Computed properties of SrZrO2S (P4mm)

The starting structure is a calculated one from the Alexandria database (agm004988227).

VASP relaxed the cell in r2SCAN, with PBE PAW potentials (O, S, Sr_sv, Zr_sv), a 520 eV cutoff, Gaussian smearing of 0.02 eV. That geometry also served for the hybrid HSE06 (VASP).

Computing times, on virtual CPUs of a shared Intel Xeon server
Method | k-points | One run
r2SCAN (VASP) | 6×6×4 | 62 s on 1 CPU
TASK (VASP) | 6×6×4 | 64 s on 1 CPU
rSCAN (VASP) | 6×6×4 | 1.7 min on 1 CPU
DD-r2SCANH (VASP) | 4×4×3 | 3.4 min on 2 CPUs
HSE06 (VASP) | 4×4×3 | 4.8 min on 2 CPUs
RPA@r2SCAN (VASP) | n/a | 36 min on 16 CPUs
One run is the wall time to compute the 5-atom cell from scratch, at fixed geometry with those k-points, plus any analysis of its bands, orbitals and charges, which differs between methods. One run of DD-r2SCANH (VASP) leaves out the run for its permittivity. Semilocal runs correct the energies, forces and stresses of HSE06 (VASP) for a coarse k-mesh, and a single run's time leaves them out. The RPA's time for a cell covers about twenty starts of its program, on the primitive cell and several k-meshes, which count as one run.

The formation energy's elemental references include the S8 molecule. A mobility here is the drift mobility that phonons alone allow, with no impurities, defects or alloy disorder; a Hall mobility can be 0.6 to 2 times that. It is from the Boltzmann equation at the r2SCAN geometry, with bands fitted to a separate HSE06 run and spin–orbit coupling added. The phonons and couplings are PBEsol's, as the program for them takes no meta-GGA. The phonons are adjusted to match the speeds of sound and zone-centre vibrations of r2SCAN (VASP), and PBEsol's permittivity is lowered by a rule tuned to measured ones. In tests with r2SCAN the mobility was 0.7 to 1.2 times the highest measured one for the purest crystals (Si, Ge, GaAs and InP). Across 33 crystals this ratio was typically 1.3, as it was with PBEsol, and between 0.8 and 5 in four cases out of five. A change of under about 10% can be numerical. The HSE06 k-mesh is coarse, which can put its gap about 0.05 eV off.

Method | Band gap (eV) | Formation energy (eV/atom) | Volume per atom (Å³) | Electron mobility at 300 K (mean over directions), in cm²/(V s)
r2SCAN | 3.50 | −3.165 | 18.54 | 43.2
HSE06 | 4.20 | n/a | n/a | n/a

In r2SCAN the gap is indirect; the valence edge is mainly S p and O p; the conduction edge is mainly Zr d.

At 0 K, r2SCAN finds no imaginary vibration at the zone centre. The RPA's numerical error is about 5 meV per atom in a crystal with a clear gap and 15 in one without, or at times three times that, so it doesn't resolve smaller differences. In RPA@r2SCAN (VASP), at the r2SCAN geometry, this crystal's formation energy from the elements is −3.119 eV/atom.

The crystal is tetragonal (P4mm). Its primitive cell in POSCAR format:
SrZrO2S
1.0
3.9934 0 0
0 3.9934 0
0 0 5.8135
O S Sr Zr
2 1 1 1
Direct
0.5 0 0.2757
0 0.5 0.2757
0.5 0.5 0.7951
0 0 0.9984
0.5 0.5 0.3724